Relaxed structures: Na6AsPO8

Hydrostatic pressure was applied to Na6AsPO8. The atoms and the lattice relaxed at each pressure.

Na6AsPO8 (P23), relaxed in r2SCAN (VASP):
{"group": "P23", "cell": {"a": 5.957}, "sites": [["As", "1b", 0.5, 0.5, 0.5], ["Na", "6g", 0, 0.5, 0.2419], ["O", "4e", 0.1503, 0.1503, 0.8497], ["O", "4e", 0.3351, 0.3351, 0.3351], ["P", "1a", 0, 0, 0]]}

Na6AsPO8 (P23), at 2.5 GPa, relaxed in r2SCAN (VASP):
{"group": "P23", "cell": {"a": 5.876}, "sites": [["As", "1b", 0.5, 0.5, 0.5], ["Na", "6g", 0, 0.5, 0.2408], ["O", "4e", 0.152, 0.152, 0.848], ["O", "4e", 0.3333, 0.3333, 0.3333], ["P", "1a", 0, 0, 0]]}

Na6AsPO8 (P23), at 2.5 GPa, relaxed in PBEsol (VASP):
{"group": "P23", "cell": {"a": 5.91}, "sites": [["As", "1b", 0.5, 0.5, 0.5], ["Na", "6g", 0, 0.5, 0.2419], ["O", "4e", 0.1523, 0.1523, 0.8477], ["O", "4e", 0.3329, 0.3329, 0.3329], ["P", "1a", 0, 0, 0]]}

Na6AsPO8 (P23), at 2.5 GPa, relaxed in PBE (CP2K):
{"group": "P23", "cell": {"a": 6.003}, "sites": [["As", "1b", 0.5, 0.5, 0.5], ["Na", "6g", 0, 0.5, 0.2371], ["O", "4e", 0.1508, 0.1508, 0.8492], ["O", "4e", 0.3339, 0.3339, 0.3339], ["P", "1a", 0, 0, 0]]}

Na6AsPO8 (P23), at 5 GPa, relaxed in r2SCAN (VASP):
{"group": "P23", "cell": {"a": 5.814}, "sites": [["As", "1b", 0.5, 0.5, 0.5], ["Na", "6g", 0, 0.5, 0.2412], ["O", "4e", 0.1533, 0.1533, 0.8467], ["O", "4e", 0.3319, 0.3319, 0.3319], ["P", "1a", 0, 0, 0]]}

Na6AsPO8 (P23), at 5 GPa, relaxed in PBEsol (VASP):
{"group": "P23", "cell": {"a": 5.838}, "sites": [["As", "1b", 0.5, 0.5, 0.5], ["Na", "6g", 0, 0.5, 0.2415], ["O", "4e", 0.1538, 0.1538, 0.8462], ["O", "4e", 0.3313, 0.3313, 0.3313], ["P", "1a", 0, 0, 0]]}

Na6AsPO8 (P23), at 7.5 GPa, relaxed in r2SCAN (VASP):
{"group": "P23", "cell": {"a": 5.757}, "sites": [["As", "1b", 0.5, 0.5, 0.5], ["Na", "6g", 0, 0.5, 0.2411], ["O", "4e", 0.1546, 0.1546, 0.8454], ["O", "4e", 0.3306, 0.3306, 0.3306], ["P", "1a", 0, 0, 0]]}

Na6AsPO8 (P23), at 7.5 GPa, relaxed in PBEsol (VASP):
{"group": "P23", "cell": {"a": 5.778}, "sites": [["As", "1b", 0.5, 0.5, 0.5], ["Na", "6g", 0, 0.5, 0.2411], ["O", "4e", 0.1551, 0.1551, 0.8449], ["O", "4e", 0.33, 0.33, 0.33], ["P", "1a", 0, 0, 0]]}

Na6AsPO8 (P23), at 7.5 GPa, relaxed in PBE (CP2K):
{"group": "P23", "cell": {"a": 5.858}, "sites": [["As", "1b", 0.5, 0.5, 0.5], ["Na", "6g", 0, 0.5, 0.2376], ["O", "4e", 0.1538, 0.1538, 0.8462], ["O", "4e", 0.3309, 0.3309, 0.3309], ["P", "1a", 0, 0, 0]]}
